Relaxed structures: Pb2Sn2SeTe3

The amount of Cl in Pb2Sn2SeTe3 was varied, by putting it in place of one Te atom (next to 4 Pb and 2 Sn) in cells of 32 and 16 atoms. In each cell the atoms and the lattice relaxed.

Cl substituting for Te (next to 4 Pb and 2 Sn) in Pb2Sn2SeTe3 (C2/m), 8.33% Cl, relaxed in r2SCAN:
{"group": "P-1", "cell": {"a": 10.028, "b": 10.079, "c": 11.918, "alpha": 75.11, "beta": 65.25, "gamma": 72.31}, "sites": [["Cl", "1d", 0.5, 0, 0], ["Pb", "2i", 0.0959, 0.6545, 0.2135], ["Pb", "2i", 0.1483, 0.1004, 0.0396], ["Pb", "2i", 0.3504, 0.4032, 0.4643], ["Pb", "2i", 0.3958, 0.8569, 0.2898], ["Se", "2i", 0.1285, 0.3773, 0.1213], ["Se", "2i", 0.3743, 0.1254, 0.3732], ["Sn", "2i", 0.0447, 0.2221, 0.3987], ["Sn", "2i", 0.2044, 0.5259, 0.8601], ["Sn", "2i", 0.2969, 0.9725, 0.6468], ["Sn", "2i", 0.4478, 0.2884, 0.1104], ["Te", "1g", 0, 0.5, 0.5], ["Te", "2i", 0.0445, 0.9348, 0.3245], ["Te", "2i", 0.1942, 0.8177, 0.9272], ["Te", "2i", 0.2528, 0.2494, 0.7515], ["Te", "2i", 0.2998, 0.69, 0.5647], ["Te", "2i", 0.4518, 0.56, 0.1766]]}

Cl substituting for Te (next to 4 Pb and 2 Sn) in Pb2Sn2SeTe3 (C2/m), 8.33% Cl, relaxed in PBEsol:
{"group": "P-1", "cell": {"a": 9.89, "b": 9.939, "c": 11.74, "alpha": 75.26, "beta": 65.26, "gamma": 72.33}, "sites": [["Cl", "1d", 0.5, 0, 0], ["Pb", "2i", 0.0984, 0.6535, 0.2126], ["Pb", "2i", 0.1487, 0.0993, 0.0397], ["Pb", "2i", 0.351, 0.4013, 0.4627], ["Pb", "2i", 0.3961, 0.8526, 0.2881], ["Se", "2i", 0.126, 0.3756, 0.1241], ["Se", "2i", 0.3752, 0.1241, 0.3735], ["Sn", "2i", 0.0476, 0.2227, 0.3947], ["Sn", "2i", 0.2005, 0.5288, 0.8566], ["Sn", "2i", 0.2983, 0.9733, 0.6439], ["Sn", "2i", 0.4506, 0.2837, 0.1087], ["Te", "1g", 0, 0.5, 0.5], ["Te", "2i", 0.0442, 0.9346, 0.3244], ["Te", "2i", 0.1966, 0.818, 0.9263], ["Te", "2i", 0.2522, 0.2502, 0.7508], ["Te", "2i", 0.2978, 0.6882, 0.5672], ["Te", "2i", 0.4538, 0.5608, 0.1752]]}

Cl substituting for Te (next to 4 Pb and 2 Sn) in Pb2Sn2SeTe3 (C2/m), 16.7% Cl, relaxed in r2SCAN (doubtful: the k-mesh, or the interpolation on it, may be too coarse):
16
Lattice="7.2875 2.2352 -0.0786 -1.4061 4.4723 7.7444 -1.38 -4.5552 7.7974" pbc="T T T"
Se 0 0 0
Pb 1.299 -0.061 2.825
Cl -0.69 -2.278 3.899
Te -0.703 2.236 3.872
Pb 4.568 2.19 4.912
Te 2.585 4.478 5.841
Te 2.443 -0.05 5.879
Sn 0.433 2.203 6.84
Sn 0.439 -2.307 6.947
Se -1.393 -0.041 7.771
Sn 4.062 4.459 8.516
Sn 4.069 -0.051 8.624
Te 1.916 -2.326 9.622
Te 2.058 2.202 9.584
Pb -0.067 -0.038 10.551
Pb 3.202 2.213 12.639

Cl substituting for Te (next to 4 Pb and 2 Sn) in Pb2Sn2SeTe3 (C2/m), 16.7% Cl, relaxed in PBEsol (doubtful: the k-mesh, or the interpolation on it, may be too coarse):
16
Lattice="7.1956 2.202 -0.0836 -1.3931 4.3997 7.6236 -1.3675 -4.4931 7.6825" pbc="T T T"
Se 0 0 0
Pb 1.29 -0.068 2.78
Cl -0.684 -2.247 3.841
Te -0.697 2.2 3.812
Pb 4.503 2.148 4.816
Te 2.396 -0.052 5.792
Te 2.527 4.406 5.755
Sn 0.41 2.174 6.738
Sn 0.413 -2.279 6.797
Se -1.38 -0.047 7.653
Sn 4.021 4.388 8.425
Sn 4.025 -0.066 8.485
Te 2.039 2.16 9.431
Te 1.908 -2.297 9.467
Pb -0.068 -0.039 10.406
Pb 3.145 2.177 12.442
